Relaxed structures: SrCaAuAg

Films of SrCaAuAg with (110) faces were cut to different thicknesses. Each has the bulk's composition, and bare surfaces. The in-plane lattice was held at the bulk's, and all atoms relaxed.

SrCaAuAg (F-43m), relaxed in PBEsol:
{"group": "F-43m", "cell": {"a": 7.403}, "sites": [["Ag", "4c", 0.25, 0.25, 0.25], ["Au", "4d", 0.25, 0.25, 0.75], ["Ca", "4b", 0, 0, 0.5], ["Sr", "4a", 0, 0, 0]]}

The (110) surface of SrCaAuAg (F-43m), 5.2 Å film, relaxed in PBEsol:
8
Lattice="7.4027 0 0 0 5.2345 0 0 0 15.6182" pbc="T T F"
Sr 3.66 2.617 6.08
Ca 0.03 2.617 6.65
Ag 5.81 0 6.839
Au 1.604 0 6.992
Au 5.306 2.617 8.626
Ag 2.109 2.617 8.779
Ca 3.732 0 8.968
Sr 7.361 0 9.538

The (110) surface of SrCaAuAg (F-43m), 5.2 Å film, relaxed in r2SCAN:
8
Lattice="7.4954 0 0 0 5.3 0 0 0 15.6182" pbc="T T F"
Sr 3.703 2.65 6.056
Ca 0.033 2.65 6.669
Ag 5.886 0 6.799
Au 1.621 0 6.976
Au 5.368 2.65 8.643
Ag 2.139 2.65 8.819
Ca 3.78 0 8.949
Sr 7.451 0 9.562

The (110) surface of SrCaAuAg (F-43m), 7.9 Å film, relaxed in PBEsol:
12
Lattice="7.4027 0 0 0 5.2345 0 0 0 18.2364" pbc="T T F"
Sr 3.685 2.617 6.36
Ag 5.628 0 6.583
Ca 0.02 2.617 6.668
Au 1.8 0 6.77
Ca 3.711 0 9.118
Sr 7.346 0 9.118
Ag 2.036 2.617 9.118
Au 5.356 2.617 9.118
Au 1.8 0 11.467
Ca 0.02 2.617 11.569
Ag 5.628 0 11.654
Sr 3.685 2.617 11.876

The (110) surface of SrCaAuAg (F-43m), 7.9 Å film, relaxed in r2SCAN:
12
Lattice="7.4954 0 0 0 5.3 0 0 0 18.2364" pbc="T T F"
Sr 3.735 2.65 6.337
Ag 5.711 0 6.529
Ca 0.022 2.65 6.647
Au 1.817 0 6.747
Ca 3.751 0 9.118
Sr 7.427 0 9.118
Ag 2.055 2.65 9.118
Au 5.422 2.65 9.118
Au 1.817 0 11.489
Ca 0.022 2.65 11.59
Ag 5.711 0 11.708
Sr 3.735 2.65 11.9

The (110) surface of SrCaAuAg (F-43m), 10.5 Å film, relaxed in PBEsol:
16
Lattice="7.4027 0 0 0 5.2345 0 0 0 20.8546" pbc="T T F"
Sr 3.665 2.617 6.072
Ca 0.014 2.617 6.505
Ag 5.755 0 6.707
Au 1.671 0 6.819
Ag 1.998 2.617 8.731
Au 5.374 2.617 8.665
Ca 3.731 0 8.94
Sr -0.001 0 9.359
Sr 3.701 2.617 11.495
Ca 0.03 2.617 11.914
Ag 5.699 0 12.123
Au 1.673 0 12.19
Au 5.373 2.617 14.036
Ag 2.054 2.617 14.148
Ca 3.715 0 14.349
Sr 7.366 0 14.783

The (110) surface of SrCaAuAg (F-43m), 10.5 Å film, relaxed in r2SCAN:
16
Lattice="7.4954 0 0 0 5.3 0 0 0 20.8546" pbc="T T F"
Sr 3.708 2.65 6.005
Ca 0.012 2.65 6.487
Ag 5.834 0 6.622
Au 1.688 0 6.763
Au 5.422 2.65 8.645
Ag 2.035 2.65 8.721
Ca 3.786 0 8.879
Sr 0.002 0 9.348
Sr 3.749 2.65 11.507
Ca 0.038 2.65 11.976
Ag 5.783 0 12.134
Au 1.674 0 12.21
Au 5.435 2.65 14.092
Ag 2.086 2.65 14.233
Ca 3.759 0 14.367
Sr 7.456 0 14.85
